Relaxed structures: Ge7C

In Ge7C, every Ge atom was replaced by Si or Sn. Each began in the structure of Ge7C, and the atoms and the lattice relaxed within its symmetry.

Ge7C (Amm2), relaxed in SG4 (VASP):
{"group": "Amm2", "cell": {"a": 3.812, "b": 7.651, "c": 10.806}, "sites": [["C", "2a", 0, 0, 0.998], ["Ge", "2a", 0, 0, 0.4965], ["Ge", "2b", 0.5, 0, 0.1015], ["Ge", "2b", 0.5, 0, 0.626], ["Ge", "4d", 0, 0.2201, 0.8879], ["Ge", "4e", 0.5, 0.2482, 0.2511]]}

Ge7C (Amm2), relaxed in HISS (our DFT code):
{"group": "Amm2", "cell": {"a": 3.797, "b": 7.617, "c": 10.799}, "sites": [["C", "2a", 0, 0, 0.9972], ["Ge", "2a", 0, 0, 0.4973], ["Ge", "2b", 0.5, 0, 0.105], ["Ge", "2b", 0.5, 0, 0.6244], ["Ge", "4d", 0, 0.2223, 0.887], ["Ge", "4e", 0.5, 0.2481, 0.751]]}

Si7C (Amm2), relaxed in SG4 (VASP):
{"group": "Amm2", "cell": {"a": 3.608, "b": 7.341, "c": 10.308}, "sites": [["C", "2a", 0, 0, 0.9999], ["Si", "2a", 0, 0, 0.4932], ["Si", "2b", 0.5, 0, 0.1024], ["Si", "2b", 0.5, 0, 0.6254], ["Si", "4d", 0, 0.2189, 0.8889], ["Si", "4e", 0.5, 0.2483, 0.2506]]}

Si7C (Amm2), relaxed in HSE06 (our DFT code):
{"group": "Amm2", "cell": {"a": 3.64, "b": 7.346, "c": 10.391}, "sites": [["C", "2a", 0, 0, 0.9986], ["Si", "2a", 0, 0, 0.4955], ["Si", "2b", 0.5, 0, 0.1047], ["Si", "2b", 0.5, 0, 0.6242], ["Si", "4d", 0, 0.2207, 0.8876], ["Si", "4e", 0.5, 0.2489, 0.7509]]}

Si7C (Amm2), relaxed in HISS (our DFT code):
{"group": "Amm2", "cell": {"a": 3.627, "b": 7.32, "c": 10.359}, "sites": [["C", "2a", 0, 0, 0.9984], ["Si", "2a", 0, 0, 0.4958], ["Si", "2b", 0.5, 0, 0.1047], ["Si", "2b", 0.5, 0, 0.6242], ["Si", "4d", 0, 0.2209, 0.8876], ["Si", "4e", 0.5, 0.2487, 0.7508]]}

Sn7C (Amm2), relaxed in r2SCAN (our DFT code):
{"group": "Amm2", "cell": {"a": 4.384, "b": 8.804, "c": 12.419}, "sites": [["C", "2a", 0, 0, 0.9975], ["Sn", "2a", 0, 0, 0.4961], ["Sn", "2b", 0.5, 0, 0.0901], ["Sn", "2b", 0.5, 0, 0.6304], ["Sn", "4d", 0, 0.2113, 0.8915], ["Sn", "4e", 0.5, 0.2404, 0.2514]]}

Sn7C (Amm2), relaxed in PBEsol (our DFT code):
{"group": "Amm2", "cell": {"a": 4.346, "b": 8.784, "c": 12.319}, "sites": [["C", "2a", 0, 0, 0.9982], ["Sn", "2a", 0, 0, 0.4955], ["Sn", "2b", 0.5, 0, 0.0863], ["Sn", "2b", 0.5, 0, 0.6332], ["Sn", "4d", 0, 0.21, 0.8922], ["Sn", "4e", 0.5, 0.2361, 0.2512]]}

Sn7C (Amm2), relaxed in SG4 (VASP):
{"group": "Amm2", "cell": {"a": 4.331, "b": 8.776, "c": 12.239}, "sites": [["C", "2a", 0, 0, 0.9984], ["Sn", "2a", 0, 0, 0.4954], ["Sn", "2b", 0.5, 0, 0.0837], ["Sn", "2b", 0.5, 0, 0.6352], ["Sn", "4d", 0, 0.2093, 0.8925], ["Sn", "4e", 0.5, 0.2331, 0.2512]]}

Sn7C (Amm2), relaxed in HSE06 (our DFT code):
{"group": "Amm2", "cell": {"a": 4.355, "b": 8.783, "c": 12.429}, "sites": [["C", "2a", 0, 0, 0.9973], ["Sn", "2a", 0, 0, 0.4954], ["Sn", "2b", 0.5, 0, 0.0914], ["Sn", "2b", 0.5, 0, 0.6298], ["Sn", "4d", 0, 0.2113, 0.8918], ["Sn", "4e", 0.5, 0.2419, 0.2513]]}

Sn7C (Amm2), relaxed in HISS (our DFT code):
{"group": "Amm2", "cell": {"a": 4.323, "b": 8.715, "c": 12.381}, "sites": [["C", "2a", 0, 0, 0.9971], ["Sn", "2a", 0, 0, 0.4952], ["Sn", "2b", 0.5, 0, 0.0936], ["Sn", "2b", 0.5, 0, 0.6283], ["Sn", "4d", 0, 0.212, 0.8917], ["Sn", "4e", 0.5, 0.2443, 0.2512]]}

Si7C (Amm2), held on the lattice of Ge7C, relaxed in r2SCAN (our DFT code):
{"group": "Amm2", "cell": {"a": 3.834, "b": 7.666, "c": 10.871}, "sites": [["C", "2a", 0, 0, 0.994], ["Si", "2a", 0, 0, 0.4991], ["Si", "2b", 0.5, 0, 0.1065], ["Si", "2b", 0.5, 0, 0.6245], ["Si", "4d", 0, 0.2225, 0.8864], ["Si", "4e", 0.5, 0.2452, 0.7515]]}

Si7C (Amm2), held on the lattice of Ge7C, relaxed in PBEsol (our DFT code):
{"group": "Amm2", "cell": {"a": 3.825, "b": 7.67, "c": 10.849}, "sites": [["C", "2a", 0, 0, 0.9946], ["Si", "2a", 0, 0, 0.4984], ["Si", "2b", 0.5, 0, 0.1051], ["Si", "2b", 0.5, 0, 0.6247], ["Si", "4d", 0, 0.2213, 0.8871], ["Si", "4e", 0.5, 0.2458, 0.7515]]}

Si7C (Amm2), held on the lattice of Ge7C, relaxed in SG4 (VASP):
{"group": "Amm2", "cell": {"a": 3.812, "b": 7.65, "c": 10.807}, "sites": [["C", "2a", 0, 0, 0.9953], ["Si", "2a", 0, 0, 0.4977], ["Si", "2b", 0.5, 0, 0.1047], ["Si", "2b", 0.5, 0, 0.6245], ["Si", "4d", 0, 0.2205, 0.8874], ["Si", "4e", 0.5, 0.2462, 0.7515]]}

Si7C (Amm2), held on the lattice of Ge7C, relaxed in HSE06 (our DFT code):
{"group": "Amm2", "cell": {"a": 3.824, "b": 7.676, "c": 10.889}, "sites": [["C", "2a", 0, 0, 0.9944], ["Si", "2a", 0, 0, 0.4989], ["Si", "2b", 0.5, 0, 0.1062], ["Si", "2b", 0.5, 0, 0.6243], ["Si", "4d", 0, 0.2219, 0.8866], ["Si", "4e", 0.5, 0.2446, 0.7515]]}

Si7C (Amm2), held on the lattice of Ge7C, relaxed in HISS (our DFT code):
{"group": "Amm2", "cell": {"a": 3.795, "b": 7.619, "c": 10.804}, "sites": [["C", "2a", 0, 0, 0.9948], ["Si", "2a", 0, 0, 0.4988], ["Si", "2b", 0.5, 0, 0.1063], ["Si", "2b", 0.5, 0, 0.6242], ["Si", "4d", 0, 0.2219, 0.8866], ["Si", "4e", 0.5, 0.2448, 0.7514]]}
